Relaxed structures: LaOH

In LaOH, one O atom in 8 was replaced by N or Cl. All runs used one cell of 24 atoms, in which the atoms and the lattice relaxed.

LaOH (R-3m), relaxed in HSE06:
{"group": "R-3m", "cell": {"a": 4.027, "c": 20.007}, "sites": [["H", "6c", 0, 0, 0.3701], ["La", "6c", 0, 0, 0.2425], ["O", "6c", 0, 0, 0.1208]]}

N substituting for O in LaOH (R-3m), 1 in 8, spin-polarized, relaxed in HSE06:
{"group": "R3m", "cell": {"a": 8.096, "c": 19.961}, "sites": [["H", "3a", 0, 0, 0.3688], ["H", "3a", 0, 0, 0.6327], ["H", "9b", 0.0034, 0.5017, 0.3707], ["H", "9b", 0.0076, 0.5038, 0.63], ["La", "3a", 0, 0, 0.2419], ["La", "3a", 0, 0, 0.7585], ["La", "9b", 0.0002, 0.5001, 0.7571], ["La", "9b", 0.0069, 0.5035, 0.2424], ["N", "3a", 0, 0, 0.8773], ["O", "3a", 0, 0, 0.1203], ["O", "9b", 0.0013, 0.5006, 0.8796], ["O", "9b", 0.0042, 0.5021, 0.1204]]}

N substituting for O in LaOH (R-3m), 1 in 8, spin-polarized, relaxed in PBEsol:
{"group": "R3m", "cell": {"a": 8.017, "c": 19.868}, "sites": [["H", "3a", 0, 0, 0.369], ["H", "3a", 0, 0, 0.6312], ["H", "9b", 0.1673, 0.3345, 0.7031], ["H", "9b", 0.1686, 0.3373, 0.9635], ["La", "3a", 0, 0, 0.2406], ["La", "3a", 0, 0, 0.758], ["La", "9b", 0.0002, 0.5001, 0.2428], ["La", "9b", 0.1673, 0.3345, 0.0906], ["N", "3a", 0, 0, 0.1192], ["O", "3a", 0, 0, 0.8804], ["O", "9b", 0.1675, 0.3351, 0.454], ["O", "9b", 0.1684, 0.3369, 0.2132]]}

N substituting for O in LaOH (R-3m), 1 in 8, spin-polarized, relaxed in r2SCAN:
{"group": "R3m", "cell": {"a": 8.12, "c": 19.995}, "sites": [["H", "3a", 0, 0, 0.3673], ["H", "3a", 0, 0, 0.6312], ["H", "9b", 0.1684, 0.3367, 0.9625], ["H", "9b", 0.1707, 0.3414, 0.7035], ["La", "3a", 0, 0, 0.2417], ["La", "3a", 0, 0, 0.7579], ["La", "9b", 0.1668, 0.3336, 0.5764], ["La", "9b", 0.1698, 0.3395, 0.0908], ["N", "3a", 0, 0, 0.123], ["O", "3a", 0, 0, 0.8797], ["O", "9b", 0.1675, 0.3349, 0.4536], ["O", "9b", 0.169, 0.338, 0.213]]}

Cl substituting for O in LaOH (R-3m), 1 in 8, spin-polarized, relaxed in HSE06:
{"group": "R3m", "cell": {"a": 8.279, "c": 19.902}, "sites": [["Cl", "3a", 0, 0, 0.8967], ["H", "3a", 0, 0, 0.374], ["H", "3a", 0, 0, 0.6328], ["H", "9b", 0.0062, 0.5031, 0.3683], ["H", "9b", 0.1738, 0.3476, 0.9631], ["La", "3a", 0, 0, 0.2412], ["La", "3a", 0, 0, 0.7535], ["La", "9b", 0.0424, 0.5212, 0.2408], ["La", "9b", 0.1676, 0.3353, 0.0899], ["O", "3a", 0, 0, 0.1184], ["O", "9b", 0.0062, 0.5031, 0.8782], ["O", "9b", 0.1731, 0.3461, 0.4542]]}

Cl substituting for O in LaOH (R-3m), 1 in 8, spin-polarized, relaxed in PBEsol:
{"group": "R3m", "cell": {"a": 8.217, "c": 19.693}, "sites": [["Cl", "3a", 0, 0, 0.8966], ["H", "3a", 0, 0, 0.3733], ["H", "3a", 0, 0, 0.6325], ["H", "9b", 0.005, 0.5025, 0.3692], ["H", "9b", 0.1721, 0.3442, 0.9617], ["La", "3a", 0, 0, 0.2413], ["La", "3a", 0, 0, 0.7536], ["La", "9b", 0.0404, 0.5202, 0.2417], ["La", "9b", 0.1675, 0.335, 0.0896], ["O", "3a", 0, 0, 0.118], ["O", "9b", 0.006, 0.503, 0.8785], ["O", "9b", 0.1726, 0.3452, 0.4541]]}

Cl substituting for O in LaOH (R-3m), 1 in 8, spin-polarized, relaxed in r2SCAN:
{"group": "R3m", "cell": {"a": 8.304, "c": 19.928}, "sites": [["Cl", "3a", 0, 0, 0.8971], ["H", "3a", 0, 0, 0.3741], ["H", "3a", 0, 0, 0.6331], ["H", "9b", 0.0059, 0.5029, 0.3687], ["H", "9b", 0.1741, 0.3483, 0.9628], ["La", "3a", 0, 0, 0.2413], ["La", "3a", 0, 0, 0.7536], ["La", "9b", 0.0423, 0.5211, 0.2411], ["La", "9b", 0.1674, 0.3347, 0.0895], ["O", "3a", 0, 0, 0.118], ["O", "9b", 0.0062, 0.5031, 0.878], ["O", "9b", 0.1728, 0.3455, 0.4543]]}
